Relaxed structures: Sr2Zn3Al

In Sr2Zn3Al, every Zn atom was replaced by Cu, Ga or Ag. Each began in the structure of Sr2Zn3Al, and the atoms and the lattice relaxed within its symmetry.

Sr2Zn3Al (Cm), relaxed in LDA (VASP):
{"group": "Cm", "cell": {"a": 10.63, "b": 4.584, "c": 7.587, "beta": 134.02}, "sites": [["Al", "2a", 0.2876, 0, 0.6021], ["Sr", "2a", 0.0044, 0, 0.0033], ["Sr", "2a", 0.3968, 0.5, 0.388], ["Zn", "2a", 0.1133, 0.5, 0.7941], ["Zn", "2a", 0.1148, 0.5, 0.4198], ["Zn", "2a", 0.2862, 0, 0.9605]]}

Sr2Zn3Al (Cm), relaxed in N12 (VASP):
{"group": "Cm", "cell": {"a": 10.809, "b": 4.677, "c": 7.698, "beta": 134.01}, "sites": [["Al", "2a", 0.2875, 0, 0.6021], ["Sr", "2a", 0.0076, 0, 0.0054], ["Sr", "2a", 0.3936, 0.5, 0.3859], ["Zn", "2a", 0.1097, 0.5, 0.7894], ["Zn", "2a", 0.1172, 0.5, 0.4273], ["Zn", "2a", 0.2874, 0, 0.9577]]}

Sr2Zn3Al (Cm), relaxed in r2SCAN+SOC (our DFT code):
{"group": "Cm", "cell": {"a": 10.988, "b": 4.654, "c": 7.794, "beta": 133.58}, "sites": [["Al", "2a", 0.2868, 0, 0.5979], ["Sr", "2a", 0.403, 0.5, 0.393], ["Sr", "2a", 0.4995, 0.5, 0], ["Zn", "2a", 0.1109, 0.5, 0.8013], ["Zn", "2a", 0.1216, 0.5, 0.421], ["Zn", "2a", 0.2812, 0, 0.9547]]}

Sr2Zn3Al (Cm), relaxed in HSE06 (our DFT code):
{"group": "Cm", "cell": {"a": 11.133, "b": 4.715, "c": 7.863, "beta": 133.67}, "sites": [["Al", "2a", 0.2866, 0, 0.597], ["Sr", "2a", 0.4043, 0.5, 0.3953], ["Sr", "2a", 0.4985, 0.5, 0.9979], ["Zn", "2a", 0.1091, 0.5, 0.8027], ["Zn", "2a", 0.1221, 0.5, 0.4197], ["Zn", "2a", 0.2824, 0, 0.9552]]}

Sr2Cu3Al (Cm), relaxed in N12 (VASP):
{"group": "Cm", "cell": {"a": 10.343, "b": 4.536, "c": 7.418, "beta": 132.57}, "sites": [["Al", "2a", 0.2801, 0, 0.6035], ["Cu", "2a", 0.1122, 0.5, 0.7822], ["Cu", "2a", 0.1168, 0.5, 0.4323], ["Cu", "2a", 0.2931, 0, 0.9615], ["Sr", "2a", 0.0112, 0, 0.0046], ["Sr", "2a", 0.3897, 0.5, 0.3837]]}

Sr2Cu3Al (Cm), relaxed in HSE06 (our DFT code) (doubtful: this method may have relaxed the cell to another structure than the given one):
{"group": "Cm", "cell": {"a": 10.788, "b": 4.5, "c": 7.657, "beta": 130.72}, "sites": [["Al", "2a", 0.2867, 0, 0.5969], ["Cu", "2a", 0.1043, 0.5, 0.7896], ["Cu", "2a", 0.1557, 0.5, 0.4902], ["Cu", "2a", 0.2519, 0, 0.8987], ["Sr", "2a", 0.0053, 0, 0.0084], ["Sr", "2a", 0.3991, 0.5, 0.384]]}

Sr2Ga3Al (Cm), relaxed in N12 (VASP):
{"group": "Cm", "cell": {"a": 10.782, "b": 4.663, "c": 7.621, "beta": 134.66}, "sites": [["Al", "2a", 0.1856, 0.5, 0.3965], ["Ga", "2a", 0.1885, 0, 0.5759], ["Ga", "2a", 0.3244, 0.5, 0.2138], ["Ga", "2a", 0.3259, 0, 0.036], ["Sr", "2a", 0.0047, 0, 0.0009], ["Sr", "2a", 0.0062, 0.5, 0.609]]}

Sr2Ga3Al (Cm), relaxed in r2SCAN+SOC (our DFT code):
{"group": "Cm", "cell": {"a": 10.937, "b": 4.723, "c": 7.742, "beta": 134.59}, "sites": [["Al", "2a", 0.1849, 0.5, 0.3951], ["Ga", "2a", 0.1889, 0, 0.5769], ["Ga", "2a", 0.3242, 0.5, 0.2142], ["Ga", "2a", 0.3265, 0, 0.0356], ["Sr", "2a", 0.0042, 0, 0.0052], ["Sr", "2a", 0.0066, 0.5, 0.6052]]}

Sr2Ga3Al (Cm), relaxed in HSE06 (our DFT code):
{"group": "Cm", "cell": {"a": 10.98, "b": 4.727, "c": 7.782, "beta": 134.69}, "sites": [["Al", "2a", 0.1844, 0.5, 0.3944], ["Ga", "2a", 0.1888, 0, 0.5774], ["Ga", "2a", 0.325, 0.5, 0.215], ["Ga", "2a", 0.3262, 0, 0.035], ["Sr", "2a", 0.0042, 0, 0.0054], ["Sr", "2a", 0.0067, 0.5, 0.605]]}

Sr2Ag3Al (Cm), relaxed in LDA (VASP):
{"group": "Cm", "cell": {"a": 10.736, "b": 4.706, "c": 7.562, "beta": 132.81}, "sites": [["Ag", "2a", 0.1003, 0.5, 0.7884], ["Ag", "2a", 0.1254, 0.5, 0.4319], ["Ag", "2a", 0.2929, 0, 0.9649], ["Al", "2a", 0.281, 0, 0.5972], ["Sr", "2a", 0.0071, 0, 0.0005], ["Sr", "2a", 0.3964, 0.5, 0.3848]]}

Sr2Ag3Al (Cm), relaxed in N12 (VASP):
{"group": "Cm", "cell": {"a": 10.994, "b": 4.799, "c": 7.687, "beta": 132.86}, "sites": [["Ag", "2a", 0.098, 0.5, 0.7895], ["Ag", "2a", 0.1277, 0.5, 0.4361], ["Ag", "2a", 0.2933, 0, 0.961], ["Al", "2a", 0.2795, 0, 0.5929], ["Sr", "2a", 0.0072, 0, 0], ["Sr", "2a", 0.3974, 0.5, 0.3883]]}

Sr2Ag3Al (Cm), relaxed in r2SCAN+SOC (our DFT code):
{"group": "Cm", "cell": {"a": 11.074, "b": 4.808, "c": 7.831, "beta": 133.16}, "sites": [["Ag", "2a", 0.0997, 0.5, 0.7928], ["Ag", "2a", 0.128, 0.5, 0.4325], ["Ag", "2a", 0.2913, 0, 0.9606], ["Al", "2a", 0.2797, 0, 0.5934], ["Sr", "2a", 0.0043, 0, 0.9983], ["Sr", "2a", 0.4001, 0.5, 0.3902]]}

Sr2Ag3Al (Cm), relaxed in HSE06 (our DFT code):
{"group": "Cm", "cell": {"a": 11.23, "b": 4.807, "c": 7.93, "beta": 132.91}, "sites": [["Ag", "2a", 0.0981, 0.5, 0.7926], ["Ag", "2a", 0.128, 0.5, 0.4319], ["Ag", "2a", 0.2918, 0, 0.9597], ["Al", "2a", 0.2792, 0, 0.5926], ["Sr", "2a", 0.0048, 0, 0.9993], ["Sr", "2a", 0.4013, 0.5, 0.3916]]}

Sr2Ag3Al (Cm), held on the lattice of Sr2Zn3Al, relaxed in PBEsol (our DFT code):
{"group": "Cm", "cell": {"a": 10.809, "b": 4.635, "c": 7.685, "beta": 133.83}, "sites": [["Ag", "2a", 0.0983, 0.5, 0.7862], ["Ag", "2a", 0.1254, 0.5, 0.4331], ["Ag", "2a", 0.2933, 0, 0.9631], ["Al", "2a", 0.2815, 0, 0.5982], ["Sr", "2a", 0.0097, 0, 0.004], ["Sr", "2a", 0.3949, 0.5, 0.3831]]}

Sr2Ag3Al (Cm), held on the lattice of Sr2Zn3Al, relaxed in N12 (VASP):
{"group": "Cm", "cell": {"a": 10.809, "b": 4.677, "c": 7.697, "beta": 134.02}, "sites": [["Ag", "2a", 0.0976, 0.5, 0.7862], ["Ag", "2a", 0.126, 0.5, 0.4366], ["Ag", "2a", 0.2946, 0, 0.9609], ["Al", "2a", 0.2802, 0, 0.5958], ["Sr", "2a", 0.0114, 0, 0.0045], ["Sr", "2a", 0.3932, 0.5, 0.3837]]}

Sr2Ag3Al (Cm), held on the lattice of Sr2Zn3Al, relaxed in r2SCAN+SOC (our DFT code):
{"group": "Cm", "cell": {"a": 10.988, "b": 4.655, "c": 7.796, "beta": 133.6}, "sites": [["Ag", "2a", 0.0983, 0.5, 0.7897], ["Ag", "2a", 0.1262, 0.5, 0.4313], ["Ag", "2a", 0.2929, 0, 0.9625], ["Al", "2a", 0.2801, 0, 0.595], ["Sr", "2a", 0.0078, 0, 0.0024], ["Sr", "2a", 0.3977, 0.5, 0.387]]}

Sr2Ag3Al (Cm), held on the lattice of Sr2Zn3Al, relaxed in HSE06 (our DFT code):
{"group": "Cm", "cell": {"a": 11.135, "b": 4.714, "c": 7.864, "beta": 133.68}, "sites": [["Ag", "2a", 0.0974, 0.5, 0.7901], ["Ag", "2a", 0.1268, 0.5, 0.4324], ["Ag", "2a", 0.293, 0, 0.9611], ["Al", "2a", 0.2798, 0, 0.5941], ["Sr", "2a", 0.0075, 0, 0.0022], ["Sr", "2a", 0.3986, 0.5, 0.388]]}
